Orthorhombic AgLiS from first principles

This crystal was built from AgCuS (Cmcm) by replacing Cu by Li.

Method
LDA: plane-wave DFT (VASP), gave the structure
MACE-MPA-0+D3(BJ): machine-learned potential, relaxed for itself

Computing times, on virtual CPUs of a shared server
Method | k-points | One run
LDA (VASP) | 8×8×3 | 42 s on 1 CPU
MACE-MPA-0+D3(BJ) | n/a | under 1 s on 1 CPU
One run is the wall time to compute the 6-atom cell from scratch, at fixed geometry with those k-points, plus any analysis of its bands, orbitals and charges, which differs between methods.

The cell's proportions changed by 32% as it relaxed. The formation energy's elemental references include the S8 molecule. In LDA, the conduction edge lies off the points of symmetry and was only roughly located, which at times puts the electron mass 10% or more off.

Structure
{"space_group": "Cmcm (No. 63)", "abc_angstrom": [4.521, 6.422, 7.055], "angles": [90, 90, 90], "sites": [["S", "4c", 0, 0.2442, 0.25], ["Li", "4c", 0, 0.6192, 0.25], ["Ag", "4a", 0, 0, 0]]}

Li has 3 S at 2.40 to 2.41 Å.

Stability
At 0 K, LDA finds a vibration that is very soft or unstable.

Properties
Property | LDA | MACE-MPA-0+D3(BJ)
Band gap (eV) | 1.33 | n/a
Formation energy (eV/atom) | −0.670 | −0.692
Volume per atom (Å³) | 17.07 | 17.52
Bulk modulus (GPa) | 25 | 30
Harmonic-mean electron mass (m_e) | 0.335 | n/a
Harmonic-mean hole mass (m_e) | 0.87 | n/a
Long-wavelength refractive index | 2.69 | n/a
Shear modulus (GPa) | 10 | 13
Debye temperature from elasticity (K) | 184 | 216
Highest TO phonon at Γ (cm⁻¹) | 419 | 391

In LDA the gap is indirect; the valence edge is mainly Ag s, Ag d and S p. Local-orbital PBEsol+D3 in the program SIESTA has no result, as it relaxes the crystal to another structure.